Tetragonal Ge2SnSe2Te from first principles

Ge2SnSe2Te was derived from Pb2SnSe2Te (I4/mmm; itself made from PbSe by substitution) by replacing Pb by Ge.

LDA: plane-wave DFT (VASP), gave the structure
MACE-MPA-0: machine-learned potential, relaxed for itself

Computing times, on virtual CPUs of a shared server
Method | k-points | One run
LDA (VASP) | 10×10×10 | 3.6 min on 2 CPUs
r2SCAN (VASP) | 10×10×10 | 5.9 min on 4 CPUs
MACE-MPA-0 | n/a | under 1 s on 1 CPU
One run is the wall time to compute the 6-atom cell from scratch, at fixed geometry with those k-points, plus any analysis of its bands, orbitals and charges, which differs between methods.

A machine-learned potential finds that this structure, once disturbed, distorts and gains at least 40 meV per atom.

The crystal is tetragonal (I4/mmm). Its primitive cell in extended XYZ format, in Å:
6
Lattice="0 -4.1271 0 -4.1271 0 0 2.0636 -2.0636 -8.6329" pbc="T T T"
Se 0 -4.127 -5.679
Se -2.064 -2.064 -2.954
Sn -2.064 -2.064 0
Te 0 0 0
Ge 0 -4.127 -3.018
Ge -2.064 -2.064 -5.615

Sn has 2 Se at 2.95 and 4 Te at 2.92 Å; Ge has 5 Se at 2.66 to 2.92 and 1 Te at 3.02 Å.

Property | LDA | MACE-MPA-0
Formation energy (eV/atom) | −0.161 | −0.186
Volume per atom (Å³) | 24.51 | 26.13

It has no band gap in LDA.

At 0 K, MACE-MPA-0 finds it unstable, with imaginary vibration at the zone centre (down to 95i cm⁻¹).